Crystal record: IrTeI (P3m1)

This crystal was built from IrTeCl (P3m1) by replacing Cl by I.

How was it computed?
r2SCAN+D3(BJ): meta-GGA DFT (VASP), gave the structure
HSE06+D3(BJ): hybrid DFT (VASP), relaxed for itself

Computing times, on virtual CPUs of a shared Intel Xeon server
Method | k-points | One run
r2SCAN+D3(BJ) (VASP) | 9×9×5 | 50 s on 1 CPU
rMGGAC (VASP) | 9×9×5 | 2 min on 1 CPU
r2SCAN0 (VASP) | 5×5×3 | 5.6 min on 1 CPU
HSE06+D3(BJ) (VASP) | 5×5×3 | 2.6 min on 6 CPUs
One run is the wall time to compute the 3-atom cell from scratch, at fixed geometry with those k-points, plus any analysis of its bands, orbitals and charges, which differs between methods. Semilocal runs correct the energies, forces and stresses of HSE06+D3(BJ) (VASP) for a coarse k-mesh, and a single run's time leaves them out.

Spin-orbit coupling is left out of the properties listed below, though the crystal holds I, Ir and Te. The formation energy's elemental references include the I2 molecule. For the thermal conductivity, force constants were fitted to randomly displaced supercells, with k-meshes of their own, for the phonons' Boltzmann equation with three-phonon, four-phonon and isotope scattering. The crystal is perfect, ordered and at its 0 K volume, and conduction and scattering by electrons are left out. With r2SCAN or PBEsol, half of about 90 measured crystals came within a fifth and nine in ten within a factor of 2, not counting the softest and most anharmonic, for which no value is given. Where no program gave Born charges under r2SCAN, PBEsol's were used, which in eleven tests changed a value by up to 4%. In about ten layered crystals, r2SCAN with dispersion was typically 40% too high along the layers, and 0.8 to 2.2 times the measured value across them. A learned potential lacks long-range dipole forces, and is typically 10 to 25% from DFT. HSE06+D3(BJ) (VASP): In tests on layered crystals, this functional made a layer's own lattice about 1% too small, and put the layers about 3% too close. The HSE06+D3(BJ) k-mesh is coarse, which can put its gap about 0.05 eV off.

Where are the atoms?
The crystal is trigonal (P3m1). Its primitive cell in POSCAR format:
IrTeI
1.0
3.9309 0 0
-1.9654 3.4043 0
0 0 6.2306
I Te Ir
1 1 1
Direct
0.6667 0.3333 0.76
0.3333 0.6667 0.2224
0 0 0.0075

What does the calculation predict?
Band gap (eV): r2SCAN+D3(BJ) gives 0.88, HSE06+D3(BJ) gives 0.62
Formation energy (eV/atom): r2SCAN+D3(BJ) gives −0.339, HSE06+D3(BJ) gives −0.461
Volume per atom (Å³): r2SCAN+D3(BJ) gives 27.79, HSE06+D3(BJ) gives 24.96
Mean lattice thermal conductivity at 300 K (W/(m K)): r2SCAN+D3(BJ) gives 14.9

In r2SCAN+D3(BJ) the gap is indirect; the valence edge is mainly Ir d, Te p and I p. r2SCAN0 typically makes a semiconductor's gap 0.7 eV too wide. The hybrid r2SCAN0 in the program VASP disagrees on the band gap, giving 2.11 eV. rMGGAC in the program VASP disagrees on the band gap, giving 1.28 eV.

What is known of its stability?
At 0 K, r2SCAN+D3(BJ) finds no imaginary vibration at the zone centre.